Computed properties of AuIn4Sb (R-3m)

The starting structure is that of AuIn2 (Fm-3m), with half of the Au replaced by Sb in one ordered arrangement.

How was it computed?
Structure relaxed by r2SCAN in our DFT code. Relaxed separately: PBEsol (our DFT code) and the machine-learned potential PET-MAD-S 1.6.

Computing times, on virtual CPUs of a shared AMD EPYC server
Method | k-points | One run
r2SCAN (our DFT code) | 9×9×9 | 59 s on 1 CPU
r2SCAN (VASP) | 9×9×9 | not given
PBEsol (our DFT code) | 9×9×9 | 36 s on 1 CPU
OFR2 (VASP) | 9×9×9 | not given
r2SCAN+SOC (our DFT code) | 9×9×9 | 65 s on 2 CPUs
HSE12s (our DFT code) | 9×9×9 | 38 s on 16 CPUs
HSE06 (our DFT code) | 9×9×9 | 37 s on 16 CPUs
PET-MAD-S 1.6 | n/a | under 1 s on 1 CPU
One run is the wall time to compute the 6-atom cell from scratch, at fixed geometry with those k-points, plus any analysis of its bands, orbitals and charges, which differs between methods.

The density of states is a broadened average over interpolated bands, and can be 20% or more from the value at the Fermi level itself.

What does the calculation predict?
Property | r2SCAN | PBEsol | PET-MAD-S 1.6
Formation energy (eV/atom) | −0.130 | −0.077 | −0.128
Volume per atom (Å³) | 27.37 | 26.75 | 26.99
Bulk modulus (GPa) | n/a | 51 | 49
Density of states at E_F (states/eV per atom) | 0.39 | 0.42 | n/a
Highest phonon at Γ (cm⁻¹) | n/a | 129 | 131

It has no band gap in r2SCAN, and the states at the Fermi level are mainly In p and In s. It has none in HSE12s or HSE06 either.

What is known of its stability?
At 0 K, PBEsol finds no imaginary vibration at the zone centre, though PET-MAD-S 1.6 finds a vibration that is very soft or unstable.

Where are the atoms?
Trigonal, R-3m (No. 166, hexagonal axes), with a = 4.652 Å, c = 26.292 Å
In 6c (0, 0, 0.1083), 6c (0, 0, 0.3693)
Sb 3b (0, 0, 1/2)
Au 3a (0, 0, 0)